Monoclinic Pd3Co2In2 from first principles

Pd3Co2In2 was modelled from Pd3Cu2In2 (C2/m) by replacing Cu by Co.

Method
Structure relaxed by PBEsol in the program VASP. Relaxed separately: the machine-learned potential PET-OMat-S and BEEF-vdW (VASP).

Computing times, on virtual CPUs of a shared Intel Xeon server
Method | k-points | One run
PBEsol (VASP) | 11×11×7 | 3.3 min on 12 CPUs
BEEF-vdW (VASP) | 11×11×7 | 3.3 min on 12 CPUs
PET-OMat-S | n/a | under 1 s on 1 CPU
One run is the wall time to compute the 7-atom cell from scratch, at fixed geometry with those k-points, plus any analysis of its bands, orbitals and charges, which differs between methods.

BEEF-vdW is a GGA with nonlocal correlation for dispersion forces, fitted with surface chemistry in mind. The density of states is a broadened average over interpolated bands, and can be 20% or more from the value at the Fermi level itself. Bulk Pd3Co2In2 was computed with parallel spins. At its relaxed geometry under PBEsol, one antiparallel start ends about 160 meV per magnetic atom higher, and no other order was tried.

Properties
Formation energy (eV/atom): PBEsol gives −0.166, PET-OMat-S gives −0.166, BEEF-vdW gives −0.142
Spin moment per atom (μB): PBEsol gives 0.45, BEEF-vdW gives 0.49
Volume per atom (Å³): PBEsol gives 14.88, PET-OMat-S gives 15.65, BEEF-vdW gives 16.05
Bulk modulus (GPa): PET-OMat-S gives 130
Density of states at E_F (states/eV per atom): PBEsol gives 0.88, BEEF-vdW gives 0.84

It has no band gap in PBEsol, and the states at the Fermi level are mainly Co d and Pd d. r2SCAN in the program VASP has no result, as it relaxes the crystal to another structure.

Stability
At 0 K, PET-OMat-S finds no imaginary vibration in a supercell of 56 atoms.

Structure
{"space_group": "C2/m (No. 12)", "abc_angstrom": [8.479, 4.076, 6.11], "angles": [90, 99.46, 90], "sites": [["Co", "4i", 0.1197, 0, 0.4373], ["Pd", "2a", 0, 0, 0], ["Pd", "4i", 0.4096, 0, 0.2962], ["In", "4i", 0.7008, 0, 0.1735]]}